Relaxed structures: Cs2AgCl

In Cs2AgCl, every Cl atom was replaced by Br or I. Each began in the structure of Cs2AgCl, and the atoms and the lattice relaxed within its symmetry.

Cs2AgCl (R3m), relaxed in PBEsol (VASP):
{"group": "R3m", "cell": {"a": 4.898, "c": 26.216}, "sites": [["Ag", "3a", 0, 0, 0.5754], ["Cl", "3a", 0, 0, 0.4087], ["Cs", "3a", 0, 0, 0.8179], ["Cs", "3a", 0, 0, 0.9994]]}

Cs2AgCl (R3m), relaxed in r2SCAN (VASP):
{"group": "R3m", "cell": {"a": 4.99, "c": 26.68}, "sites": [["Ag", "3a", 0, 0, 0.5756], ["Cl", "3a", 0, 0, 0.4086], ["Cs", "3a", 0, 0, 0.8177], ["Cs", "3a", 0, 0, 0.9997]]}

Cs2AgBr (R3m), relaxed in PBEsol (VASP):
{"group": "R3m", "cell": {"a": 5.028, "c": 26.702}, "sites": [["Ag", "3a", 0, 0, 0.5753], ["Br", "3a", 0, 0, 0.4088], ["Cs", "3a", 0, 0, 0.8213], ["Cs", "3a", 0, 0, 0.9961]]}

Cs2AgBr (R3m), relaxed in r2SCAN (VASP):
{"group": "R3m", "cell": {"a": 5.121, "c": 27.252}, "sites": [["Ag", "3a", 0, 0, 0.4244], ["Br", "3a", 0, 0, 0.5914], ["Cs", "3a", 0, 0, 0.0037], ["Cs", "3a", 0, 0, 0.179]]}

Cs2AgI (R3m), relaxed in PBEsol (VASP):
{"group": "R3m", "cell": {"a": 5.194, "c": 27.584}, "sites": [["Ag", "3a", 0, 0, 0.5751], ["Cs", "3a", 0, 0, 0.8261], ["Cs", "3a", 0, 0, 0.9914], ["I", "3a", 0, 0, 0.4089]]}

Cs2AgI (R3m), relaxed in r2SCAN (VASP):
{"group": "R3m", "cell": {"a": 5.299, "c": 28.199}, "sites": [["Ag", "3a", 0, 0, 0.4245], ["Cs", "3a", 0, 0, 0.0086], ["Cs", "3a", 0, 0, 0.1741], ["I", "3a", 0, 0, 0.5914]]}

Cs2AgBr (R3m), held on the lattice of Cs2AgCl, relaxed in HSE06 (VASP):
{"group": "R3m", "cell": {"a": 5.063, "c": 27.051}, "sites": [["Ag", "3a", 0, 0, 0.5756], ["Br", "3a", 0, 0, 0.4086], ["Cs", "3a", 0, 0, 0.8202], ["Cs", "3a", 0, 0, 0.9971]]}

Cs2AgBr (R3m), held on the lattice of Cs2AgCl, relaxed in PBEsol (VASP):
{"group": "R3m", "cell": {"a": 4.898, "c": 26.215}, "sites": [["Ag", "3a", 0, 0, 0.5752], ["Br", "3a", 0, 0, 0.4089], ["Cs", "3a", 0, 0, 0.8222], ["Cs", "3a", 0, 0, 0.9953]]}

Cs2AgBr (R3m), held on the lattice of Cs2AgCl, relaxed in r2SCAN (VASP):
{"group": "R3m", "cell": {"a": 4.991, "c": 26.676}, "sites": [["Ag", "3a", 0, 0, 0.4245], ["Br", "3a", 0, 0, 0.5913], ["Cs", "3a", 0, 0, 0.0046], ["Cs", "3a", 0, 0, 0.1781]]}
